Computed properties of AlAgCu (Imma)

AlAgCu was built from MgAgCu (Imma; itself made from MgCu2 by substitution) by replacing Mg by Al.

Method
The geometry is from PBEsol (GPAW, 550 eV cutoff) under symmetry constraints. Values from the machine-learned potential PET-MAD-S 1.6 follow a separate relaxation.

Computing times, on virtual CPUs of a shared server
Method | k-points | One run
PBEsol (GPAW) | 11×11×11 | 2.4 min on 4 CPUs
r2SCAN (VASP) | 11×11×11 | not given
PET-MAD-S 1.6 | n/a | under 1 s on 1 CPU
One run is the wall time to compute the 6-atom cell from scratch, at fixed geometry with those k-points, plus any analysis of its bands, orbitals and charges, which differs between methods.

A machine-learned potential finds that this structure, once disturbed, distorts and gains at least 199 meV per atom. The density of states is a broadened average over interpolated bands, and can be 20% or more from the value at the Fermi level itself.

Properties
Property | PBEsol | PET-MAD-S 1.6
Formation energy (eV/atom) | 0.061 | 0.135
Volume per atom (Å³) | 15.27 | 15.51
Bulk modulus (GPa) | n/a | 98
Density of states at E_F (states/eV per atom) | 0.26 | n/a

It has no band gap in PBEsol. Local-orbital optB88-vdW in the program CP2K has no result, as its relaxation didn't settle in 14 steps.

Stability
At 0 K, PET-MAD-S 1.6 finds it unstable, with imaginary vibration at the zone centre (down to 83i cm⁻¹). In PBEsol it is unstable against its elements.

Structure
data_AlAgCu
_symmetry_space_group_name_H-M 'Imma'
_symmetry_Int_Tables_number 74
_cell_length_a 4.879
_cell_length_b 5.306
_cell_length_c 7.077
_cell_angle_alpha 90
_cell_angle_beta 90
_cell_angle_gamma 90
loop_
_atom_site_label
_atom_site_fract_x
_atom_site_fract_y
_atom_site_fract_z
Al1 0 0.25 0.3895
Cu1 0.25 0.25 0.75
Ag1 0 0 0